Computed properties of Y2Sc4InN7 (R3m)

The starting structure is that of ScN (Fm-3m), with 2/7 of the Sc replaced by Y and 1/7 of the Sc replaced by In in one ordered arrangement.

The geometry is from PBE (VASP, 520 eV cutoff) under symmetry constraints. Values from the machine-learned potential PET-MAD-S 1.6 follow a separate relaxation.

Computing times, on virtual CPUs of a shared server
Method | k-points | One run
PBE (VASP) | 8×8×8 | 2.9 min on 6 CPUs
PET-MAD-S 1.6 | n/a | under 1 s on 1 CPU
One run is the wall time to compute the 14-atom cell from scratch, at fixed geometry with those k-points, plus any analysis of its bands, orbitals and charges, which differs between methods.

In PBE, the valence edge lies off the points of symmetry and was only roughly located, which at times puts the hole mass 10% or more off.

Trigonal, R3m (No. 160, hexagonal axes), with a = 3.305 Å, c = 56.163 Å
N 3a (0, 0, 0.6431), 3a (0, 0, 0.9259), 3a (0, 0, 0.2103), 3a (0, 0, 0.4987), 3a (0, 0, 0.7862), 3a (0, 0, 0.0737), 3a (0, 0, 0.3612)
Sc 3a (0, 0, 0.8552), 3a (0, 0, 0.1427), 3a (0, 0, 0.4302), 3a (0, 0, 0.7178)
Y 3a (0, 0, 0.0025), 3a (0, 0, 0.2841)
In 3a (0, 0, 0.5684)

Y has 6 N at 2.37 to 2.40 Å; Sc has 6 N at 2.26 to 2.31 Å; In has 6 N at 2.34 to 2.36 Å.

At 0 K, PET-MAD-S 1.6 finds no imaginary vibration in a supercell of 56 atoms.

Property | PBE | PET-MAD-S 1.6
Band gap (eV) | 0.35 | n/a
Formation energy (eV/atom) | −1.500 | −1.796
Volume per atom (Å³) | 12.65 | 12.40
Bulk modulus (GPa) | n/a | 175
Harmonic-mean electron mass (m_e) | 0.322 | n/a
Harmonic-mean hole mass (m_e) | 0.65 | n/a

In PBE the gap is indirect; the valence edge is mainly N p; the conduction edge is mainly Sc d and Y d.